Relaxed structures: Ca2AgN

One point defect at a time was put into Ca2AgN: N vacancy; Ag interstitial; B interstitial. The perfect cell has 32 atoms. Its lattice was held, and the atoms relaxed.

A neutral N vacancy in Ca2AgN (Cmcm), 32-atom cell, relaxed in r2SCAN:
31
Lattice="-7.1318 0 4.9142 -7.1318 0 -4.9142 -1.7829 -9.2068 4.9142" pbc="T T T"
Ca -8.885 -3.952 -1.229
Ag -8.913 -0.677 -1.229
Ag -4.941 -0.723 -1.229
Ca -10.693 -5.193 1.114
Ag -7.135 -8.573 1.226
Ca -7.13 -5.258 1.229
N -8.915 -3.607 1.243
N -5.342 -3.613 1.193
N -1.783 -3.607 1.214
Ca -10.689 -1.98 1.194
Ca -7.135 -1.973 1.157
Ag -10.708 -8.4 1.279
Ca -3.562 -5.193 1.344
N -12.474 -3.613 1.265
Ca -14.267 -1.973 1.3
Ca -3.558 -1.98 1.263
Ca -12.71 -7.438 3.686
Ca -8.696 -7.413 3.686
Ca -5.31 -7.189 3.686
Ca -1.829 -7.197 3.686
N -14.227 -5.644 3.686
N -7.167 -5.63 3.686
N -3.568 -5.542 3.686
Ca -12.569 -3.913 3.686
Ca -5.387 -3.93 3.686
Ca -8.771 -3.844 3.686
Ag -5.802 -0.74 3.686
Ag -8.91 -0.643 3.686
Ag -7.135 -8.573 6.146
Ag -10.708 -8.4 6.092
Ca -7.13 -5.258 6.143

A neutral N vacancy in Ca2AgN (Cmcm), 32-atom cell, relaxed in PBEsol (doubtful: it relaxed to a cell whose proportions differ from the given one's by over 8%):
31
Lattice="-7.0578 0 4.8763 -7.0578 0 -4.8763 -1.7644 -9.1183 4.8763" pbc="T T T"
Ca -8.792 -3.902 -1.219
Ag -8.818 -0.665 -1.219
Ag -4.896 -0.713 -1.219
Ca -10.583 -5.155 1.108
Ca -7.061 -1.946 1.146
Ag -7.064 -8.488 1.216
Ca -7.056 -5.218 1.219
N -8.824 -3.575 1.233
N -5.285 -3.581 1.184
N -1.766 -3.575 1.205
Ca -10.579 -1.95 1.18
Ag -10.591 -8.333 1.264
Ca -3.525 -5.155 1.33
N -12.343 -3.581 1.254
Ca -14.119 -1.946 1.293
Ca -3.522 -1.95 1.259
Ca -12.571 -7.375 3.657
Ca -8.613 -7.347 3.657
Ca -5.257 -7.127 3.657
Ca -1.807 -7.134 3.657
N -14.071 -5.589 3.657
N -7.102 -5.575 3.657
N -3.531 -5.487 3.657
Ca -12.433 -3.864 3.657
Ca -5.333 -3.88 3.657
Ca -8.685 -3.794 3.657
Ag -5.738 -0.728 3.657
Ag -8.818 -0.635 3.657
Ag -7.064 -8.488 6.098
Ag -10.591 -8.333 6.051
Ca -7.056 -5.218 6.095

A neutral Ag interstitial in Ca2AgN (Cmcm), 32-atom cell, relaxed in r2SCAN:
33
Lattice="-7.1318 0 4.9142 -7.1318 0 -4.9142 -1.7829 -9.2068 4.9142" pbc="T T T"
Ca -8.879 -4.014 -1.229
Ag -9.069 -0.699 -1.229
Ag -6.243 -0.731 -1.229
Ag -3.566 -0.722 -1.229
Ca -10.697 -2.154 1.112
Ca -10.697 -5.285 1.227
Ca -7.133 -5.278 1.229
Ca -3.566 -5.285 1.23
N -12.486 -3.664 1.215
N -8.909 -3.662 1.216
N -5.354 -3.664 1.242
N -1.778 -3.662 1.241
Ca -14.264 -2.105 1.232
Ca -7.132 -2.105 1.225
Ag -6.885 -8.646 1.344
Ca -3.565 -2.154 1.345
Ca -12.476 -7.211 3.686
Ca -8.951 -7.172 3.686
Ca -1.748 -7.184 3.686
Ca -5.352 -7.086 3.686
N -14.248 -5.666 3.686
N -10.705 -5.651 3.686
N -7.161 -5.628 3.686
N -3.545 -5.626 3.686
Ca -12.468 -3.992 3.686
Ca -8.936 -3.972 3.686
Ca -5.379 -3.981 3.686
Ag -8.02 -0.738 3.686
Ag -5.193 -0.696 3.686
Ag -6.885 -8.646 6.027
Ag -3.812 -8.644 6.027
Ca -7.133 -5.278 6.142
Ag -10.944 -8.644 6.259

A neutral Ag interstitial in Ca2AgN (Cmcm), 32-atom cell, relaxed in PBEsol:
33
Lattice="-7.0578 0 4.8763 -7.0578 0 -4.8763 -1.7644 -9.1183 4.8763" pbc="T T T"
Ca -8.784 -3.961 -1.219
Ag -8.987 -0.682 -1.219
Ag -6.186 -0.718 -1.219
Ag -3.529 -0.707 -1.219
Ca -10.586 -2.129 1.1
Ca -10.586 -5.246 1.218
Ca -7.06 -5.24 1.22
Ca -3.528 -5.246 1.22
N -12.358 -3.634 1.206
N -8.815 -3.629 1.207
N -5.3 -3.634 1.233
N -1.757 -3.629 1.231
Ca -14.115 -2.075 1.224
Ca -7.058 -2.075 1.215
Ag -6.811 -8.578 1.338
Ca -3.529 -2.129 1.338
Ca -12.346 -7.146 3.657
Ca -8.862 -7.108 3.657
Ca -1.727 -7.12 3.657
Ca -5.297 -7.02 3.657
N -14.099 -5.608 3.657
N -10.596 -5.591 3.657
N -7.091 -5.572 3.657
N -3.505 -5.568 3.657
Ca -12.339 -3.938 3.657
Ca -8.845 -3.919 3.657
Ca -5.326 -3.929 3.657
Ag -7.928 -0.725 3.657
Ag -5.126 -0.681 3.657
Ag -6.811 -8.578 5.976
Ag -3.774 -8.576 5.975
Ca -7.06 -5.24 6.095
Ag -10.832 -8.576 6.216

A neutral B interstitial in Ca2AgN (Cmcm), 32-atom cell, relaxed in r2SCAN:
33
Lattice="-7.1318 0 4.9142 -7.1318 0 -4.9142 -1.7829 -9.2068 4.9142" pbc="T T T"
Ca -7.208 -2.095 -3.527
Ag -4.856 -0.674 -1.26
Ca -8.96 -4.024 -1.175
Ag -9.027 -0.732 -1.222
N -7.173 -5.617 -1.095
Ca -6.626 -1.591 1.002
Ag -10.601 -8.659 1.093
Ca -11.071 -1.876 1.068
N -5.373 -3.565 1.247
Ag -7.57 -8.524 1.296
Ca -10.839 -5.384 1.315
Ca -7.155 -5.2 1.312
N -12.532 -3.649 1.27
Ca -3.459 -2.093 1.329
Ca -3.646 -5.301 1.352
N -9.108 -3.671 1.375
N -1.8 -3.745 1.375
B -8.753 -2.574 1.977
Ag -8.729 -1.01 3.55
Ca -5.345 -7.216 3.67
Ca -1.827 -7.216 3.713
N -7.169 -5.679 3.722
Ca -12.466 -4.02 3.749
Ca -5.456 -3.976 3.737
Ag -5.553 -0.638 3.681
Ca -8.932 -7.34 3.794
N -10.74 -5.711 3.809
N -3.609 -5.607 3.788
Ca -12.528 -7.26 3.896
Ca -8.969 -4.189 3.975
Ag -10.799 -8.618 6.183
Ag -6.4 -8.495 6.226
Ca -7.116 -5.342 6.259

A neutral B interstitial in Ca2AgN (Cmcm), 32-atom cell, relaxed in PBEsol (doubtful: it relaxed to a cell whose proportions differ from the given one's by over 8%):
33
Lattice="-7.0578 0 4.8763 -7.0578 0 -4.8763 -1.7644 -9.1183 4.8763" pbc="T T T"
Ca -7.128 -2.071 -3.501
Ag -4.796 -0.678 -1.253
Ca -8.857 -3.972 -1.168
Ag -8.942 -0.707 -1.234
N -7.091 -5.562 -1.087
Ca -10.956 -1.842 1.024
Ca -6.594 -1.613 0.967
Ag -10.508 -8.567 1.092
N -5.317 -3.546 1.232
Ag -7.491 -8.449 1.282
Ca -10.695 -5.317 1.304
Ca -3.606 -5.269 1.341
Ca -7.084 -5.162 1.301
N -12.389 -3.62 1.255
Ca -3.432 -2.074 1.32
N -1.775 -3.715 1.369
N -8.974 -3.571 1.356
B -8.702 -2.485 2.042
Ca -5.28 -7.157 3.647
Ag -8.666 -0.967 3.564
Ag -5.544 -0.642 3.638
Ca -1.803 -7.151 3.679
N -7.087 -5.632 3.694
Ca -12.322 -3.976 3.714
Ca -5.398 -3.932 3.705
Ca -8.829 -7.287 3.771
N -10.617 -5.663 3.774
N -3.56 -5.547 3.762
Ca -12.396 -7.204 3.861
Ca -8.864 -4.146 3.953
Ag -10.689 -8.574 6.135
Ag -6.368 -8.435 6.171
Ca -7.027 -5.307 6.214
